Relaxed structures: MoIrO6

In MoIrO6, one Ir atom in 4 was replaced by Os or Pt. All runs used one cell of 32 atoms, in which the atoms and the lattice relaxed.

MoIrO6 (P4/mnc), relaxed in PBEsol:
{"group": "P4/mnc", "cell": {"a": 5.309, "c": 7.511}, "sites": [["Ir", "2a", 0, 0, 0], ["Mo", "2b", 0, 0, 0.5], ["O", "4e", 0, 0, 0.2492], ["O", "8h", 0.2464, 0.7481, 0]]}

MoIrO6 (P4/mnc), relaxed in r2SCAN:
{"group": "P4/mnc", "cell": {"a": 5.314, "c": 7.518}, "sites": [["Ir", "2a", 0, 0, 0], ["Mo", "2b", 0, 0, 0.5], ["O", "4e", 0, 0, 0.2492], ["O", "8h", 0.2472, 0.7489, 0]]}

MoIrO6 (P4/mnc), relaxed in HSE06:
{"group": "P4/mnc", "cell": {"a": 5.281, "c": 7.47}, "sites": [["Ir", "2a", 0, 0, 0], ["Mo", "2b", 0, 0, 0.5], ["O", "4e", 0, 0, 0.2493], ["O", "8h", 0.2404, 0.7419, 0]]}

MoIrO6 (P4/mnc), relaxed in HISS:
{"group": "P4/mnc", "cell": {"a": 5.251, "c": 7.428}, "sites": [["Ir", "2a", 0, 0, 0], ["Mo", "2b", 0, 0, 0.5], ["O", "4e", 0, 0, 0.2492], ["O", "8h", 0.2489, 0.7506, 0]]}

Os substituting for Ir in MoIrO6 (P4/mnc), 1 in 4, relaxed in PBEsol:
{"group": "I4/m", "cell": {"a": 7.511, "c": 15.02}, "sites": [["Ir", "2b", 0, 0, 0.5], ["Ir", "4d", 0, 0.5, 0.25], ["Mo", "4c", 0, 0.5, 0], ["Mo", "4e", 0, 0, 0.2513], ["O", "4e", 0, 0, 0.1227], ["O", "4e", 0, 0, 0.3765], ["O", "8g", 0, 0.5, 0.1244], ["O", "8h", 0.0035, 0.7489, 0.5], ["O", "8h", 0.0037, 0.7556, 0], ["O", "16i", 0.0022, 0.7499, 0.2499], ["Os", "2a", 0, 0, 0]]}

Os substituting for Ir in MoIrO6 (P4/mnc), 1 in 4, relaxed in r2SCAN:
{"group": "I4/m", "cell": {"a": 7.519, "c": 15.032}, "sites": [["Ir", "2b", 0, 0, 0.5], ["Ir", "4d", 0, 0.5, 0.25], ["Mo", "4c", 0, 0.5, 0], ["Mo", "4e", 0, 0, 0.2516], ["O", "4e", 0, 0, 0.1222], ["O", "4e", 0, 0, 0.3767], ["O", "8g", 0, 0.5, 0.1242], ["O", "8h", 0.0052, 0.7485, 0.5], ["O", "8h", 0.0057, 0.7563, 0], ["O", "16i", 0.0029, 0.7501, 0.2499], ["Os", "2a", 0, 0, 0]]}

Os substituting for Ir in MoIrO6 (P4/mnc), 1 in 4, relaxed in HISS:
{"group": "I4/m", "cell": {"a": 7.434, "c": 14.951}, "sites": [["Ir", "2b", 0, 0, 0.5], ["Ir", "4d", 0, 0.5, 0.25], ["Mo", "4c", 0, 0.5, 0], ["Mo", "4e", 0, 0, 0.2481], ["O", "4e", 0, 0, 0.1215], ["O", "4e", 0, 0, 0.3818], ["O", "8g", 0, 0.5, 0.1204], ["O", "8h", 0.0068, 0.7484, 0.5], ["O", "8h", 0.0086, 0.7609, 0], ["O", "16i", 0.0008, 0.7522, 0.2504], ["Os", "2a", 0, 0, 0]]}

Pt substituting for Ir in MoIrO6 (P4/mnc), 1 in 4, relaxed in PBEsol:
{"group": "I4/m", "cell": {"a": 7.517, "c": 15.042}, "sites": [["Ir", "2b", 0, 0, 0.5], ["Ir", "4d", 0, 0.5, 0.25], ["Mo", "4c", 0, 0.5, 0], ["Mo", "4e", 0, 0, 0.2488], ["O", "4e", 0, 0, 0.1269], ["O", "4e", 0, 0, 0.3743], ["O", "8g", 0, 0.5, 0.1265], ["O", "8h", 0.0047, 0.7451, 0], ["O", "8h", 0.0048, 0.7529, 0.5], ["O", "16i", 0.004, 0.7484, 0.2503], ["Pt", "2a", 0, 0, 0]]}
